Relaxed structures: Ca4Au2Ge

Films of Ca4Au2Ge with (10-11) faces were cut to different thicknesses. Each has the bulk's composition, and bare surfaces. Indices refer to the conventional cell of the ordered crystal (R-3m). The in-plane lattice was held at the bulk's, and all atoms relaxed.

The (10-11) surface of Ca4Au2Ge (R-3m), 4.3 Å film, relaxed in r2SCAN:
7
Lattice="5.0673 0 0 -2.5336 8.5089 0 0 0 16.216" pbc="T T F"
Ca 2.534 7.584 6.412
Ca 0 4.647 7.273
Au 0 1.652 7.845
Ge 0 7.747 8.108
Au 2.534 5.333 8.371
Ca 2.534 2.338 8.943
Ca 2.534 7.91 9.804

The (10-11) surface of Ca4Au2Ge (R-3m), 4.3 Å film, relaxed in PBEsol:
7
Lattice="5.0229 0 0 -2.5114 8.3925 0 0 0 16.216" pbc="T T F"
Ca 2.511 7.474 6.403
Ca 0 4.548 7.253
Au 0 1.583 7.877
Ge 0 7.641 8.108
Au 2.511 5.306 8.339
Ca 2.511 2.341 8.963
Ca 2.511 7.808 9.813

The (10-11) surface of Ca4Au2Ge (R-3m), 12.9 Å film, relaxed in r2SCAN:
21
Lattice="5.0673 0 0 -2.5336 8.5089 0 0 0 24.7851" pbc="T T F"
Ca 2.534 7.368 6.529
Au 0 1.761 7.281
Ca 0 4.763 7.482
Ge 0 7.752 8.031
Ca 2.534 2.309 8.552
Au 2.534 5.373 9.011
Ca 0 0.036 9.76
Ca 0 6.233 10.765
Au 2.534 0.903 11.356
Ca 2.534 3.916 11.783
Ge 2.534 6.985 12.393
Ca 0 1.545 13.002
Au 0 4.558 13.429
Ca 0 7.737 14.02
Ca 2.534 5.425 15.025
Au 0 0.088 15.774
Ca 0 3.152 16.233
Ge 0 6.218 16.754
Ca 2.534 0.698 17.303
Au 2.534 3.7 17.504
Ca 2.534 6.602 18.256

The (10-11) surface of Ca4Au2Ge (R-3m), 12.9 Å film, relaxed in PBEsol:
21
Lattice="5.0229 0 0 -2.5114 8.3925 0 0 0 24.7851" pbc="T T F"
Ca 2.511 7.252 6.572
Au 0 1.713 7.342
Ca 0 4.703 7.522
Ge 0 7.678 8.07
Ca 2.511 2.32 8.596
Au 2.511 5.371 9.049
Ca 0 0.061 9.784
Ca 0 6.13 10.773
Au 2.511 0.847 11.357
Ca 2.511 3.854 11.792
Ge 2.511 6.889 12.393
Ca 0 1.533 12.993
Au 0 4.539 13.428
Ca 0 7.648 14.012
Ca 2.511 5.326 15.001
Au 0 0.016 15.736
Ca 0 3.067 16.189
Ge 0 6.1 16.715
Ca 2.511 0.683 17.263
Au 2.511 3.673 17.443
Ca 2.511 6.527 18.213
